Relaxed structures: YScO3

A uniaxial stress strained YScO3 along [100]. Positive strain is tensile. The atoms and the rest of the lattice relaxed, so that the only stress is the imposed one.

YScO3 (Pnma), +0.5% uniaxial strain along [100], relaxed in r2SCAN (VASP):
{"group": "Pnma", "cell": {"a": 5.752, "b": 7.91, "c": 5.422}, "sites": [["O", "4c", 0.058, 0.75, 0.1304], ["O", "8d", 0.193, 0.5678, 0.6896], ["Sc", "4a", 0, 0, 0], ["Y", "4c", 0.064, 0.25, 0.4806]]}

YScO3 (Pnma), +0.5% uniaxial strain along [100], relaxed in PBEsol (VASP):
{"group": "Pnma", "cell": {"a": 5.719, "b": 7.862, "c": 5.388}, "sites": [["O", "4c", 0.058, 0.75, 0.1311], ["O", "8d", 0.1936, 0.5684, 0.6903], ["Sc", "4a", 0, 0, 0], ["Y", "4c", 0.0645, 0.25, 0.4797]]}

YScO3 (Pnma), +1% uniaxial strain along [100], relaxed in r2SCAN (VASP):
{"group": "Pnma", "cell": {"a": 5.781, "b": 7.894, "c": 5.416}, "sites": [["O", "4c", 0.0582, 0.75, 0.1304], ["O", "8d", 0.1926, 0.5675, 0.6888], ["Sc", "4a", 0, 0, 0], ["Y", "4c", 0.0648, 0.25, 0.4808]]}

YScO3 (Pnma), +1% uniaxial strain along [100], relaxed in PBEsol (VASP):
{"group": "Pnma", "cell": {"a": 5.747, "b": 7.846, "c": 5.38}, "sites": [["O", "4c", 0.0583, 0.75, 0.1311], ["O", "8d", 0.1931, 0.5681, 0.6895], ["Sc", "4a", 0, 0, 0], ["Y", "4c", 0.0654, 0.25, 0.4799]]}

YScO3 (Pnma), +1.5% uniaxial strain along [100], relaxed in r2SCAN (VASP):
{"group": "Pnma", "cell": {"a": 5.81, "b": 7.878, "c": 5.409}, "sites": [["O", "4c", 0.0584, 0.75, 0.1305], ["O", "8d", 0.1921, 0.5672, 0.6881], ["Sc", "4a", 0, 0, 0], ["Y", "4c", 0.0657, 0.25, 0.481]]}

YScO3 (Pnma), +1.5% uniaxial strain along [100], relaxed in PBEsol (VASP):
{"group": "Pnma", "cell": {"a": 5.775, "b": 7.83, "c": 5.374}, "sites": [["O", "4c", 0.0585, 0.75, 0.1312], ["O", "8d", 0.1926, 0.5677, 0.6886], ["Sc", "4a", 0, 0, 0], ["Y", "4c", 0.0663, 0.25, 0.4801]]}

YScO3 (Pnma), +1.5% uniaxial strain along [100], other dimensions held, relaxed in r2SCAN (VASP):
{"group": "Pnma", "cell": {"a": 5.81, "b": 7.926, "c": 5.43}, "sites": [["O", "4c", 0.0587, 0.75, 0.1306], ["O", "8d", 0.1927, 0.5677, 0.6892], ["Sc", "4a", 0, 0, 0], ["Y", "4c", 0.0646, 0.25, 0.4807]]}

YScO3 (Pnma), +1.5% uniaxial strain along [100], other dimensions held, relaxed in PBEsol (VASP):
{"group": "Pnma", "cell": {"a": 5.775, "b": 7.877, "c": 5.395}, "sites": [["O", "4c", 0.0587, 0.75, 0.1314], ["O", "8d", 0.1933, 0.5684, 0.69], ["Sc", "4a", 0, 0, 0], ["Y", "4c", 0.0652, 0.25, 0.4797]]}
